Relaxed structures from a DFT study of interstitial Cu in CdS (P63mc)

They can include metastable forms and reference structures, such as a clean host or a free molecule. Learned potentials proposed many of the starting structures, and made any amorphous part.

A periodic cell (Cd24CuS24, charge +1), relaxed in DD-RSH-CAM:
49
Lattice="8.2872 0 -6.7361 -4.1436 7.1769 -6.7361 4.1436 7.1769 6.7361" pbc="T T T"
Cu 4.163 7.192 -11.083
S 4.126 4.767 -7.554
S 2.058 8.373 -7.553
S 6.216 8.362 -7.555
Cd 2.056 5.974 -6.744
Cd 6.202 5.962 -6.747
Cd 4.14 9.56 -6.747
S 8.294 2.335 -4.236
S 4.083 2.44 -4.245
S 6.221 5.945 -4.219
S -2.118 6.022 -4.239
S 2.047 6.014 -4.216
S 8.298 9.496 -4.248
S 0.081 9.617 -4.247
S 4.196 9.598 -4.22
S 6.292 13.2 -4.243
Cd 0.02 4.785 -3.38
Cd 4.116 4.821 -3.389
Cd 8.303 4.804 -3.382
Cd 6.223 8.332 -3.393
Cd 2.132 8.403 -3.392
Cd 4.153 11.973 -3.387
Cd 6.061 1.295 -3.304
Cd -1.895 8.479 -3.303
Cd 8.304 11.781 -3.306
S 2.051 1.192 -0.873
S -0.023 4.79 -0.863
S 4.13 4.78 -0.863
S 8.271 4.757 -0.865
S 2.068 8.364 -0.865
S 6.204 8.358 -0.866
S 10.349 8.353 -0.877
S 0.001 11.958 -0.878
S 4.155 11.957 -0.869
Cd -0.022 2.397 -0.078
Cd 10.341 5.953 -0.085
Cd 4.138 9.557 -0.05
Cd 2.082 13.146 -0.082
Cd 4.107 2.397 -0.04
Cd 2.06 5.975 -0.046
Cd 6.2 5.969 -0.047
Cd 8.276 9.529 -0.039
Cd 0.016 9.574 -0.041
S 2.085 5.943 2.493
S 6.267 6.014 2.491
S 4.115 9.599 2.49
Cd 4.2 4.827 3.32
Cd 2.095 8.33 3.32
Cd 6.175 8.4 3.324

A periodic cell (Cd24CuS24, charge -1), relaxed in DD-RSH-CAM:
49
Lattice="8.2872 0 -6.7361 -4.1436 7.1769 -6.7361 4.1436 7.1769 6.7361" pbc="T T T"
Cu 4.126 7.137 -11.69
Cd 4.155 4.737 -9.993
Cd 2.065 8.428 -10.004
Cd 6.267 8.393 -10.007
S 4.065 4.826 -7.483
S 6.2 8.287 -7.49
S 2.142 8.397 -7.488
Cd 8.288 2.032 -6.69
Cd 6.254 5.869 -6.719
Cd 1.938 5.982 -6.716
Cd -2.382 6.141 -6.71
Cd 4.207 9.655 -6.721
Cd 6.477 13.313 -6.722
S 4.217 2.415 -4.281
S -0.004 9.519 -4.285
S 8.265 9.615 -4.282
S 2.059 5.949 -4.169
S 6.265 6.004 -4.171
S 4.129 9.624 -4.171
S -2.03 5.952 -4.051
S 6.198 13.166 -4.061
S 8.322 2.461 -4.046
Cd 4.177 4.792 -3.421
Cd 2.071 8.365 -3.418
Cd 6.217 8.412 -3.416
Cd 0.036 4.698 -3.255
Cd 8.358 4.876 -3.262
Cd 4.077 12.002 -3.264
S 10.232 8.435 -1.052
S -0.026 11.81 -1.052
S 2.193 1.259 -1.05
S 4.206 4.803 -0.883
S 2.051 8.284 -0.882
S 6.149 8.42 -0.881
S -0.012 4.564 -0.736
S 8.443 4.885 -0.741
S 3.948 12.051 -0.744
Cd 4.17 2.405 -0.081
Cd 2.043 5.869 -0.093
Cd 6.286 6.015 -0.092
Cd -0.001 9.523 -0.077
Cd 4.057 9.619 -0.091
Cd 8.251 9.575 -0.077
S 2.08 5.995 2.431
S 6.224 5.976 2.434
S 4.173 9.573 2.434
Cd 4.144 4.765 3.191
Cd 2.078 8.4 3.192
Cd 6.261 8.38 3.195

A periodic cell (Cd24CuS24, net moment 1 μB), relaxed in DD-RSH-CAM:
49
Lattice="8.2872 0 -6.7361 -4.1436 7.1769 -6.7361 4.1436 7.1769 6.7361" pbc="T T T"
Cu 4.174 7.198 -11.06
S 4.122 4.761 -7.56
S 2.05 8.369 -7.56
S 6.211 8.36 -7.555
Cd 2.051 5.971 -6.752
Cd 6.195 5.96 -6.752
Cd 4.13 9.554 -6.75
S 4.081 2.446 -4.25
S 0.093 9.624 -4.251
S 8.302 2.345 -4.238
S 6.224 5.947 -4.224
S -2.105 6.024 -4.238
S 2.054 6.018 -4.224
S 8.302 9.493 -4.247
S 4.199 9.598 -4.223
S 6.291 13.203 -4.243
Cd 0.026 4.79 -3.382
Cd 4.12 4.826 -3.392
Cd 8.307 4.807 -3.379
Cd 6.223 8.333 -3.396
Cd 2.138 8.403 -3.391
Cd 4.164 11.975 -3.389
Cd 6.066 1.304 -3.317
Cd -1.886 8.486 -3.305
Cd 8.308 11.785 -3.317
S 2.046 1.189 -0.873
S -0.026 4.789 -0.864
S 4.123 4.778 -0.865
S 8.265 4.754 -0.862
S 2.064 8.361 -0.865
S 6.196 8.351 -0.868
S 10.342 8.351 -0.874
S 4.148 11.95 -0.867
S -0.004 11.952 -0.876
Cd -0.028 2.397 -0.075
Cd 10.336 5.95 -0.078
Cd 2.077 13.144 -0.076
Cd 4.102 2.394 -0.042
Cd 2.055 5.974 -0.04
Cd 6.195 5.963 -0.041
Cd 8.267 9.526 -0.042
Cd 0.01 9.57 -0.039
Cd 4.134 9.553 -0.043
S 2.091 5.949 2.495
S 6.27 6.014 2.492
S 4.122 9.598 2.493
Cd 4.202 4.831 3.326
Cd 2.1 8.334 3.328
Cd 6.181 8.397 3.328
